Computed properties of Cu3Ir4Ga2 (P-3m1)

Cu3Ir4Ga2 was derived from Fe3Co4Ge2 (P-3m1) by replacing Fe by Cu, then replacing Co by Ir, then replacing Ge by Ga.

The geometry is from r2SCAN (500 eV cutoff) under symmetry constraints. Values from the hybrid HSE06, PBEsol and the machine-learned potential MACE-MPA-0 follow a separate relaxation.

Computing times, on virtual CPUs of a shared Intel Xeon server
Method | k-points | One run
r2SCAN | 9×9×4 | 81 s on 1 CPU
PBEsol | 9×9×4 | 58 s on 1 CPU
r2SCAN+SOC | 9×9×4 | 2.2 min on 2 CPUs
HSE06 | 9×9×4 | 2.2 min on 8 CPUs
HISS | 9×9×4 | 1.8 min on 8 CPUs
MACE-MPA-0 | n/a | under 1 s on 1 CPU
One run is the wall time to compute the 9-atom cell from scratch, at fixed geometry with those k-points, plus any analysis of its bands, orbitals and charges, which differs between methods.

HSE06 tends to make a metal's bands too wide and its moments too large, so a GGA is often nearer to measurement. The density of states is a broadened average over interpolated bands, and can be 20% or more from the value at the Fermi level itself.

The crystal is trigonal (P-3m1). Its primitive cell in extended XYZ format, in Å:
9
Lattice="4.2008 0 0 -2.1004 3.638 0 0 0 7.7764" pbc="T T T"
Cu 0 0 0
Cu 0 2.425 3.631
Cu 2.1 1.213 4.145
Ir 0 0 2.591
Ir 0 0 5.185
Ir 0 2.425 0.899
Ir 2.1 1.213 6.878
Ga 0 2.425 6.105
Ga 2.1 1.213 1.671

Property | r2SCAN | HSE06 | PBEsol | MACE-MPA-0
Formation energy (eV/atom) | −0.099 | −0.145 | −0.065 | −0.097
Volume per atom (Å³) | 13.20 | 13.24 | 13.07 | 13.56
Bulk modulus (GPa) | n/a | n/a | 245 | 220
Density of states at E_F (states/eV per atom) | 0.71 | 0.46 | 0.78 | n/a
Shear modulus (GPa) | n/a | n/a | 70 | 62
Debye temperature from elasticity (K) | n/a | n/a | 303 | 287
Highest phonon at Γ (cm⁻¹) | 231 | n/a | 236 | 204

It has no band gap in r2SCAN, and the states at the Fermi level are mainly Ir d. It has none in HSE06 or HISS either.

At 0 K, r2SCAN finds no imaginary vibration at the zone centre.